Orthorhombic KCr2F7 from first principles

The starting structure is that of KTi2F7 (Cmmm), with Ti replaced by Cr.

Method
VASP relaxed the atoms and the lattice in PBE+U, with PBE PAW potentials (F, K_sv, Cr_pv), a 520 eV cutoff, Gaussian smearing of 0.05 eV, U = 3.7 eV on Cr d and 4×4×3 k-points along the computed cell's own vectors. r2SCAN was run once at that geometry, with no U, from the same starting spins. Its potential for Cr has the 3p shell in the core. The spins are collinear and spin–orbit coupling is left out, so no moment has an orbital part. An atom's moment is the part within a sphere round it, so the atoms' moments needn't add up to the cell's. In a test, such moments on V to Ni lay typically 0.2 to 0.4 μB from measured ordered moments. In a test, a search of spin orders like the one below ended with antiparallel spins for three in four known antiferromagnets, and with parallel ones for seven in eight ferromagnets.

Computing times, on virtual CPUs of a shared Intel Xeon server
Method | k-points | Work | Runs | Total CPU time
PBE+U (VASP) | 4×4×3 | 1 cell of 20 atoms, relaxed | 8 | 2.9 h
r2SCAN (VASP) | 4×4×3 | 1 cell of 20 atoms, fixed geometry | 1 | 59 min
A total includes any relaxation, mostly from another method's geometry, and further runs for band edges, spin states, other properties or references, whose cells and meshes can differ.

A machine-learned potential finds that the relaxed structure, once disturbed, distorts and gains about 100 meV per atom or more. The PBE+U formation energy is against the pure elements, each relaxed by the same method but with no U on Cr. It includes the fitted corrections of Wang et al. (2021) that the Materials Project uses: −0.462 eV for each F and −1.999 eV for each Cr. In a test on known compounds, such values lay typically 0.05 eV per atom from measured enthalpies, and over 0.18 in one case of ten. It doesn't show whether the crystal is stable against other compounds.

Results
Property | Method and value
Net spin moment of the 20-atom cell | PBE+U gives 0.00 μB, r2SCAN gives 0.00 μB
Formation energy | PBE+U gives −2.972 eV/atom
Volume | PBE+U gives 13.64 Å³ per atom

In PBE+U the state given has antiparallel spins that cancel, and a gap at the computed k-points. Its spins started with sizes of 4 μB on Cr. The cell was doubled to hold this order. The crystal was first relaxed from a start with parallel spins, and two other patterns of signs were then tried at that geometry. The lower lay 29 meV per atom of Cr below the first state, so it was relaxed in its turn and is the one given. The first had parallel spins, with a net moment of 12.00 μB for this cell. An order that wasn't tried may lie lower. The relaxation kept the symmetry of the atoms and their starting spins. Any distortions of under 0.02 Å were then averaged out.

Structure
The crystal is orthorhombic (Cmmm). Its 20-atom cell in POSCAR format:
KCr2F7
1.0
-6.2807 0 0
-3.1403 5.575 0
0 0 -7.7893
F K Cr
14 2 4
Direct
0.3417 0.7012 0.75
0.682 0.636 0
0.0429 0.2988 0.75
0.5 0 0.75
0.9571 0.7012 0.75
0.318 0.364 0
0.6583 0.2988 0.75
0.3417 0.7012 0.25
0.682 0.636 0.5
0.0429 0.2988 0.25
0.5 0 0.25
0.9571 0.7012 0.25
0.318 0.364 0.5
0.6583 0.2988 0.25
0 0 0
0 0 0.5
0.6758 0.6483 0.75
0.3242 0.3517 0.75
0.6758 0.6483 0.25
0.3242 0.3517 0.25

Spin moments in μB, in the same order of atoms:
PBE+U: −0.02 0.00 0.02 0.00 −0.02 0.00 0.02 0.02 0.00 −0.02 0.00 0.02 0.00 −0.02 0.00 0.00 2.90 −2.90 −2.90 2.90
r2SCAN: −0.01 0.00 0.01 0.00 −0.01 0.00 0.01 0.01 0.00 −0.01 0.00 0.01 0.00 −0.01 0.00 0.00 2.84 −2.84 −2.84 2.84